Relaxed structures: VNICl3

In VNICl3, every Cl atom was replaced by F or Br. Each began in the structure of VNICl3, and the atoms and the lattice relaxed within its symmetry.

VNICl3 (P-1), relaxed in rVV10 (our DFT code):
{"group": "P-1", "cell": {"a": 5.983, "b": 7.689, "c": 8.13, "alpha": 63.09, "beta": 84.77, "gamma": 68.86}, "sites": [["Cl", "2i", 0.163, 0.772, 0.6426], ["Cl", "2i", 0.2757, 0.3129, 0.1029], ["Cl", "2i", 0.3446, 0.1679, 0.5741], ["I", "2i", 0.2143, 0.6756, 0.176], ["N", "2i", 0.2127, 0.8991, 0.2387], ["V", "2i", 0.2511, 0.0211, 0.3481]]}

VNICl3 (P-1), relaxed in LDA (VASP):
{"group": "P-1", "cell": {"a": 5.779, "b": 7.472, "c": 7.922, "alpha": 62.62, "beta": 76.21, "gamma": 70.47}, "sites": [["Cl", "2i", 0.163, 0.4129, 0.3545], ["Cl", "2i", 0.2753, 0.4305, 0.8982], ["Cl", "2i", 0.347, 0.7333, 0.4301], ["I", "2i", 0.215, 0.8572, 0.8249], ["N", "2i", 0.207, 0.1459, 0.7604], ["V", "2i", 0.2471, 0.3797, 0.6491]]}

VNICl3 (P-1), relaxed in HSE06+D3(BJ) (our DFT code):
{"group": "P-1", "cell": {"a": 5.875, "b": 7.522, "c": 8.159, "alpha": 62.8, "beta": 85.67, "gamma": 70.87}, "sites": [["Cl", "2i", 0.1571, 0.7719, 0.6402], ["Cl", "2i", 0.2795, 0.3163, 0.1106], ["Cl", "2i", 0.3547, 0.1635, 0.5746], ["I", "2i", 0.2095, 0.6811, 0.1806], ["N", "2i", 0.2036, 0.9037, 0.2453], ["V", "2i", 0.2461, 0.0239, 0.3515]]}

VNIF3 (P-1), unstable to distortion according to a learned potential, relaxed in r2SCAN+D3(BJ) (our DFT code):
{"group": "P-1", "cell": {"a": 4.863, "b": 7.071, "c": 7.603, "alpha": 111.87, "beta": 95.56, "gamma": 107.35}, "sites": [["F", "2i", 0.0173, 0.1738, 0.6139], ["F", "2i", 0.468, 0.736, 0.1687], ["F", "2i", 0.4848, 0.1367, 0.4447], ["I", "2i", 0.1329, 0.3574, 0.1937], ["N", "2i", 0.1065, 0.8832, 0.7556], ["V", "2i", 0.2731, 0.0189, 0.6412]]}

VNIF3 (P-1), unstable to distortion according to a learned potential, relaxed in HSE06+D3(BJ) (our DFT code):
{"group": "P-1", "cell": {"a": 4.879, "b": 7.005, "c": 7.558, "alpha": 111.26, "beta": 96.02, "gamma": 107.59}, "sites": [["F", "2i", 0.0191, 0.1738, 0.613], ["F", "2i", 0.4682, 0.7364, 0.168], ["F", "2i", 0.4872, 0.137, 0.4419], ["I", "2i", 0.1334, 0.3585, 0.1914], ["N", "2i", 0.1078, 0.882, 0.7551], ["V", "2i", 0.2723, 0.0172, 0.6418]]}

VNIBr3 (P-1), relaxed in LDA (VASP):
{"group": "P-1", "cell": {"a": 6.141, "b": 7.634, "c": 8.167, "alpha": 63.97, "beta": 85.73, "gamma": 69.05}, "sites": [["Br", "2i", 0.1685, 0.7617, 0.6477], ["Br", "2i", 0.2762, 0.3227, 0.0913], ["Br", "2i", 0.3379, 0.1792, 0.5706], ["I", "2i", 0.2191, 0.6806, 0.1723], ["N", "2i", 0.2156, 0.8994, 0.2409], ["V", "2i", 0.2506, 0.0231, 0.3493]]}

VNIBr3 (P-1), relaxed in r2SCAN+D3(BJ) (our DFT code) (doubtful: it relaxed to a cell whose proportions differ from the given one's by over 8%):
{"group": "P-1", "cell": {"a": 6.276, "b": 7.739, "c": 8.479, "alpha": 63.75, "beta": 86.49, "gamma": 71.56}, "sites": [["Br", "2i", 0.1562, 0.7636, 0.6421], ["Br", "2i", 0.2818, 0.3239, 0.1006], ["Br", "2i", 0.3566, 0.1733, 0.576], ["I", "2i", 0.2088, 0.6918, 0.1769], ["N", "2i", 0.2017, 0.908, 0.2441], ["V", "2i", 0.2456, 0.0249, 0.3494]]}

VNIBr3 (P-1), relaxed in HSE06+D3(BJ) (our DFT code):
{"group": "P-1", "cell": {"a": 6.286, "b": 7.656, "c": 8.026, "alpha": 69.0, "beta": 84.93, "gamma": 66.58}, "sites": [["Br", "2i", 0.167, 0.7726, 0.6428], ["Br", "2i", 0.2812, 0.2819, 0.0964], ["Br", "2i", 0.3322, 0.1888, 0.5777], ["I", "2i", 0.2305, 0.6502, 0.1759], ["N", "2i", 0.23, 0.8739, 0.245], ["V", "2i", 0.2566, 0.0049, 0.3503]]}

VNIBr3 (P-1), held on the lattice of VNICl3, relaxed in rVV10 (our DFT code):
{"group": "P-1", "cell": {"a": 5.983, "b": 7.69, "c": 8.128, "alpha": 63.08, "beta": 84.77, "gamma": 68.85}, "sites": [["Br", "2i", 0.18, 0.7451, 0.6515], ["Br", "2i", 0.2903, 0.3236, 0.0776], ["Br", "2i", 0.3246, 0.1843, 0.5828], ["I", "2i", 0.2, 0.6843, 0.1672], ["N", "2i", 0.1978, 0.9082, 0.2306], ["V", "2i", 0.2481, 0.0238, 0.3414]]}

VNIBr3 (P-1), held on the lattice of VNICl3, relaxed in r2SCAN+D3(BJ) (our DFT code):
{"group": "P-1", "cell": {"a": 5.908, "b": 7.617, "c": 8.162, "alpha": 63.4, "beta": 77.65, "gamma": 72.45}, "sites": [["Br", "2i", 0.1674, 0.3937, 0.3523], ["Br", "2i", 0.2929, 0.4286, 0.9116], ["Br", "2i", 0.3444, 0.7566, 0.4153], ["I", "2i", 0.1987, 0.8702, 0.8282], ["N", "2i", 0.184, 0.1557, 0.7655], ["V", "2i", 0.2407, 0.3758, 0.656]]}

VNIBr3 (P-1), held on the lattice of VNICl3, relaxed in HSE06+D3(BJ) (our DFT code):
{"group": "P-1", "cell": {"a": 5.873, "b": 7.52, "c": 8.17, "alpha": 62.61, "beta": 85.7, "gamma": 71.03}, "sites": [["Br", "2i", 0.1729, 0.7444, 0.6487], ["Br", "2i", 0.2925, 0.3315, 0.0873], ["Br", "2i", 0.3376, 0.1766, 0.5846], ["I", "2i", 0.1982, 0.6902, 0.1713], ["N", "2i", 0.1885, 0.9144, 0.237], ["V", "2i", 0.2416, 0.0277, 0.3454]]}
